Relaxed structures: VIr3

Hydrostatic pressure was applied to VIr3. The atoms and the lattice relaxed at each pressure.

VIr3 (Pm-3m), relaxed in MS2 (GPAW):
{"group": "Pm-3m", "cell": {"a": 3.791}, "sites": [["Ir", "3c", 0, 0.5, 0.5], ["V", "1a", 0, 0, 0]]}

VIr3 (Pm-3m), relaxed in HSE12+SOC (our DFT code):
{"group": "Pm-3m", "cell": {"a": 3.786}, "sites": [["Ir", "3c", 0, 0.5, 0.5], ["V", "1a", 0, 0, 0]]}

VIr3 (Pm-3m), at 3 GPa, relaxed in r2SCAN (our DFT code):
{"group": "Pm-3m", "cell": {"a": 3.799}, "sites": [["Ir", "3c", 0, 0.5, 0.5], ["V", "1a", 0, 0, 0]]}

VIr3 (Pm-3m), at 3 GPa, relaxed in PBEsol (VASP):
{"group": "Pm-3m", "cell": {"a": 3.786}, "sites": [["Ir", "3c", 0, 0.5, 0.5], ["V", "1a", 0, 0, 0]]}

VIr3 (Pm-3m), at 3 GPa, relaxed in BEEF-vdW (VASP):
{"group": "Pm-3m", "cell": {"a": 3.83}, "sites": [["Ir", "3c", 0, 0.5, 0.5], ["V", "1a", 0, 0, 0]]}

VIr3 (Pm-3m), at 3 GPa, relaxed in MS2 (GPAW):
{"group": "Pm-3m", "cell": {"a": 3.781}, "sites": [["Ir", "3c", 0, 0.5, 0.5], ["V", "1a", 0, 0, 0]]}

VIr3 (Pm-3m), at 3 GPa, relaxed in HSE06 (our DFT code):
{"group": "Pm-3m", "cell": {"a": 3.781}, "sites": [["Ir", "3c", 0, 0.5, 0.5], ["V", "1a", 0, 0, 0]]}

VIr3 (Pm-3m), at 3 GPa, relaxed in HSE12+SOC (our DFT code):
{"group": "Pm-3m", "cell": {"a": 3.776}, "sites": [["Ir", "3c", 0, 0.5, 0.5], ["V", "1a", 0, 0, 0]]}

VIr3 (Pm-3m), at 6 GPa, relaxed in r2SCAN (our DFT code):
{"group": "Pm-3m", "cell": {"a": 3.788}, "sites": [["Ir", "3c", 0, 0.5, 0.5], ["V", "1a", 0, 0, 0]]}

VIr3 (Pm-3m), at 6 GPa, relaxed in PBEsol (VASP):
{"group": "Pm-3m", "cell": {"a": 3.776}, "sites": [["Ir", "3c", 0, 0.5, 0.5], ["V", "1a", 0, 0, 0]]}

VIr3 (Pm-3m), at 6 GPa, relaxed in BEEF-vdW (VASP):
{"group": "Pm-3m", "cell": {"a": 3.819}, "sites": [["Ir", "3c", 0, 0.5, 0.5], ["V", "1a", 0, 0, 0]]}

VIr3 (Pm-3m), at 6 GPa, relaxed in MS2 (GPAW):
{"group": "Pm-3m", "cell": {"a": 3.771}, "sites": [["Ir", "3c", 0, 0.5, 0.5], ["V", "1a", 0, 0, 0]]}

VIr3 (Pm-3m), at 6 GPa, relaxed in HSE06 (our DFT code):
{"group": "Pm-3m", "cell": {"a": 3.771}, "sites": [["Ir", "3c", 0, 0.5, 0.5], ["V", "1a", 0, 0, 0]]}

VIr3 (Pm-3m), at 6 GPa, relaxed in HSE12+SOC (our DFT code):
{"group": "Pm-3m", "cell": {"a": 3.766}, "sites": [["Ir", "3c", 0, 0.5, 0.5], ["V", "1a", 0, 0, 0]]}

VIr3 (Pm-3m), at 9 GPa, relaxed in r2SCAN (our DFT code):
{"group": "Pm-3m", "cell": {"a": 3.779}, "sites": [["Ir", "3c", 0, 0.5, 0.5], ["V", "1a", 0, 0, 0]]}

VIr3 (Pm-3m), at 9 GPa, relaxed in PBEsol (VASP):
{"group": "Pm-3m", "cell": {"a": 3.766}, "sites": [["Ir", "3c", 0, 0.5, 0.5], ["V", "1a", 0, 0, 0]]}

VIr3 (Pm-3m), at 9 GPa, relaxed in BEEF-vdW (VASP):
{"group": "Pm-3m", "cell": {"a": 3.808}, "sites": [["Ir", "3c", 0, 0.5, 0.5], ["V", "1a", 0, 0, 0]]}

VIr3 (Pm-3m), at 9 GPa, relaxed in rVV10 (our DFT code):
{"group": "Pm-3m", "cell": {"a": 3.831}, "sites": [["Ir", "3c", 0, 0.5, 0.5], ["V", "1a", 0, 0, 0]]}

VIr3 (Pm-3m), at 9 GPa, relaxed in MS2 (GPAW):
{"group": "Pm-3m", "cell": {"a": 3.761}, "sites": [["Ir", "3c", 0, 0.5, 0.5], ["V", "1a", 0, 0, 0]]}

VIr3 (Pm-3m), at 9 GPa, relaxed in HSE06 (our DFT code):
{"group": "Pm-3m", "cell": {"a": 3.762}, "sites": [["Ir", "3c", 0, 0.5, 0.5], ["V", "1a", 0, 0, 0]]}

VIr3 (Pm-3m), at 9 GPa, relaxed in HSE12+SOC (our DFT code):
{"group": "Pm-3m", "cell": {"a": 3.757}, "sites": [["Ir", "3c", 0, 0.5, 0.5], ["V", "1a", 0, 0, 0]]}

VIr3 (Pm-3m), at 9 GPa, relaxed in LDA (SIESTA):
{"group": "Pm-3m", "cell": {"a": 3.742}, "sites": [["Ir", "3c", 0, 0.5, 0.5], ["V", "1a", 0, 0, 0]]}
